Relaxed structures: Fe3Co5

Films of Fe3Co5 with (11-20) faces were cut to different thicknesses. Each has the bulk's composition, and bare surfaces. The in-plane lattice was held at the bulk's, and all atoms relaxed.

Fe3Co5 (P3m1), spin-polarized, relaxed in PBEsol:
{"group": "P3m1", "cell": {"a": 2.446, "c": 15.83}, "sites": [["Co", "1a", 0, 0, 0.4334], ["Co", "1a", 0, 0, 0.6832], ["Co", "1a", 0, 0, 0.9432], ["Co", "1c", "2/3", "1/3", 0.0677], ["Co", "1c", "2/3", "1/3", 0.5583], ["Fe", "1a", 0, 0, 0.1914], ["Fe", "1c", "2/3", "1/3", 0.3094], ["Fe", "1c", "2/3", "1/3", 0.8133]]}

The (11-20) surface of Fe3Co5 (P3m1), 3.7 Å film, spin-polarized, relaxed in PBEsol:
24
Lattice="15.8299 0 0 0 4.2373 0 0 0 15.4464" pbc="T T F"
Fe 12.96 1.926 6.455
Co 0.983 2.153 6.541
Co 6.915 3.464 6.544
Fe 2.969 3.624 6.474
Fe 10.793 3.697 6.455
Co 4.964 2.12 6.553
Co 8.882 2.116 6.566
Co 14.855 3.508 6.558
Co 6.908 1.363 7.723
Co 14.878 1.42 7.723
Fe 2.97 1.583 7.723
Fe 10.935 1.661 7.723
Fe 12.807 3.965 7.723
Co 0.996 4.218 7.723
Co 4.955 4.18 7.723
Co 8.87 4.193 7.723
Co 4.964 2.12 8.893
Co 8.882 2.116 8.88
Co 0.983 2.153 8.905
Co 6.915 3.464 8.902
Co 14.855 3.508 8.888
Fe 12.96 1.926 8.991
Fe 2.969 3.624 8.972
Fe 10.793 3.697 8.992

The (11-20) surface of Fe3Co5 (P3m1), 3.7 Å film, spin-polarized, relaxed in r2SCAN:
24
Lattice="16.7612 0 0 0 4.3064 0 0 0 15.4464" pbc="T T F"
Fe 13.731 1.991 6.481
Fe 3.162 3.742 6.489
Fe 11.4 3.728 6.482
Co 5.232 2.131 6.594
Co 9.419 2.096 6.601
Co 1.06 2.188 6.581
Co 7.329 3.474 6.589
Co 15.713 3.627 6.596
Co 7.31 1.358 7.723
Co 15.74 1.526 7.723
Fe 3.144 1.668 7.723
Fe 11.57 1.657 7.723
Fe 13.558 4.067 7.723
Co 5.247 4.212 7.723
Co 9.381 4.189 7.723
Co 1.093 4.271 7.723
Co 9.419 2.096 8.845
Co 5.232 2.131 8.853
Co 1.06 2.188 8.865
Co 7.329 3.474 8.857
Co 15.713 3.627 8.851
Fe 13.731 1.991 8.965
Fe 3.162 3.742 8.958
Fe 11.4 3.728 8.964

The (11-20) surface of Fe3Co5 (P3m1), 4.9 Å film, spin-polarized, relaxed in PBEsol:
32
Lattice="15.8299 0 0 0 4.2373 0 0 0 16.6695" pbc="T T F"
Fe 12.943 1.753 6.399
Fe 10.827 3.681 6.387
Fe 2.957 4.229 6.374
Co 0.935 1.909 6.532
Co 4.987 2.066 6.54
Co 8.866 2.112 6.576
Co 14.873 3.37 6.552
Co 6.933 3.483 6.593
Fe 10.925 1.63 7.629
Fe 2.964 2.087 7.618
Fe 12.827 3.826 7.628
Co 1.029 4.04 7.623
Co 4.906 4.176 7.622
Co 14.84 1.253 7.678
Co 6.905 1.368 7.693
Co 8.925 4.214 7.665
Fe 12.827 1.707 9.042
Co 1.029 1.921 9.046
Co 4.906 2.057 9.048
Co 8.925 2.096 9.004
Co 14.84 3.372 8.992
Co 6.905 3.487 8.977
Fe 10.925 3.749 9.04
Fe 2.964 4.206 9.052
Co 14.873 1.251 10.118
Co 6.933 1.364 10.076
Co 0.935 4.028 10.138
Co 4.987 4.185 10.129
Co 8.866 4.231 10.094
Fe 10.827 1.562 10.283
Fe 2.957 2.11 10.295
Fe 12.943 3.872 10.271

The (11-20) surface of Fe3Co5 (P3m1), 4.9 Å film, spin-polarized, relaxed in r2SCAN:
32
Lattice="16.7612 0 0 0 4.3064 0 0 0 16.6695" pbc="T T F"
Fe 13.678 1.792 6.399
Fe 3.146 3.818 6.438
Fe 11.449 3.903 6.395
Co 1.026 2.067 6.58
Co 5.292 2.126 6.608
Co 9.381 2.111 6.597
Co 7.345 3.533 6.623
Co 15.73 3.601 6.586
Fe 3.15 1.731 7.649
Fe 11.549 1.787 7.624
Fe 13.573 3.916 7.621
Co 1.083 4.17 7.645
Co 5.229 4.24 7.622
Co 9.458 4.24 7.64
Co 7.335 1.41 7.695
Co 15.665 1.49 7.654
Fe 13.573 1.762 9.048
Co 1.083 2.017 9.024
Co 5.229 2.087 9.047
Co 9.458 2.086 9.03
Co 7.335 3.563 8.975
Co 15.665 3.643 9.016
Fe 3.15 3.884 9.02
Fe 11.549 3.94 9.046
Co 7.345 1.38 10.046
Co 15.73 1.448 10.084
Co 1.026 4.221 10.089
Co 5.292 4.279 10.061
Co 9.381 4.264 10.073
Fe 3.146 1.665 10.231
Fe 11.449 1.75 10.275
Fe 13.678 3.945 10.271

The (11-20) surface of Fe3Co5 (P3m1), 6.1 Å film, spin-polarized, relaxed in PBEsol:
40
Lattice="15.8299 0 0 0 4.2373 0 0 0 17.8927" pbc="T T F"
Fe 12.954 1.807 6.332
Fe 10.795 3.768 6.334
Fe 2.964 3.612 6.445
Co 0.978 2.085 6.519
Co 4.967 2.151 6.541
Co 8.872 2.151 6.521
Co 6.929 3.537 6.544
Co 14.857 3.489 6.501
Co 8.893 0.01 7.639
Co 14.854 1.383 7.638
Fe 2.966 1.555 7.647
Fe 10.926 1.714 7.581
Fe 12.821 3.867 7.583
Co 6.931 1.434 7.687
Co 0.959 4.173 7.663
Co 4.97 4.23 7.659
Fe 12.874 1.737 8.946
Co 0.963 2.074 8.946
Co 4.979 2.124 8.946
Co 8.917 2.122 8.946
Co 6.937 3.544 8.946
Co 14.818 3.506 8.946
Fe 2.965 3.636 8.946
Fe 10.872 3.845 8.946
Co 6.931 1.434 10.206
Fe 2.966 1.555 10.246
Co 0.959 4.173 10.23
Co 4.97 4.23 10.234
Co 8.893 0.01 10.254
Co 14.854 1.383 10.255
Fe 10.926 1.714 10.312
Fe 12.821 3.867 10.31
Co 6.929 3.537 11.348
Co 0.978 2.085 11.374
Co 4.967 2.151 11.352
Co 8.872 2.151 11.372
Co 14.857 3.489 11.392
Fe 2.964 3.612 11.447
Fe 12.954 1.807 11.561
Fe 10.795 3.768 11.558

The (11-20) surface of Fe3Co5 (P3m1), 6.1 Å film, spin-polarized, relaxed in r2SCAN:
40
Lattice="16.7612 0 0 0 4.3064 0 0 0 17.8927" pbc="T T F"
Fe 13.704 1.783 6.338
Fe 3.175 3.848 6.359
Fe 11.408 3.885 6.369
Co 1.026 2.009 6.492
Co 15.737 3.647 6.513
Co 5.286 2.106 6.561
Co 9.37 2.132 6.576
Co 7.326 3.528 6.622
Co 15.689 1.556 7.617
Fe 3.131 1.799 7.615
Fe 11.569 1.784 7.584
Fe 13.587 3.899 7.584
Co 1.12 4.099 7.605
Co 5.216 4.217 7.622
Co 9.411 4.25 7.641
Co 7.327 1.383 7.706
Fe 13.646 1.725 8.946
Co 1.032 1.911 8.946
Co 5.255 2.056 8.946
Co 9.461 2.091 8.946
Co 7.291 3.518 8.946
Co 15.725 3.744 8.946
Fe 3.155 3.974 8.946
Fe 11.496 3.966 8.946
Co 7.327 1.383 10.187
Co 15.689 1.556 10.276
Fe 3.131 1.799 10.278
Fe 11.569 1.784 10.309
Fe 13.587 3.899 10.309
Co 1.12 4.099 10.288
Co 5.216 4.217 10.27
Co 9.411 4.25 10.252
Co 5.286 2.106 11.331
Co 9.37 2.132 11.317
Co 7.326 3.528 11.271
Co 1.026 2.009 11.401
Co 15.737 3.647 11.38
Fe 3.175 3.848 11.534
Fe 11.408 3.885 11.524
Fe 13.704 1.783 11.555
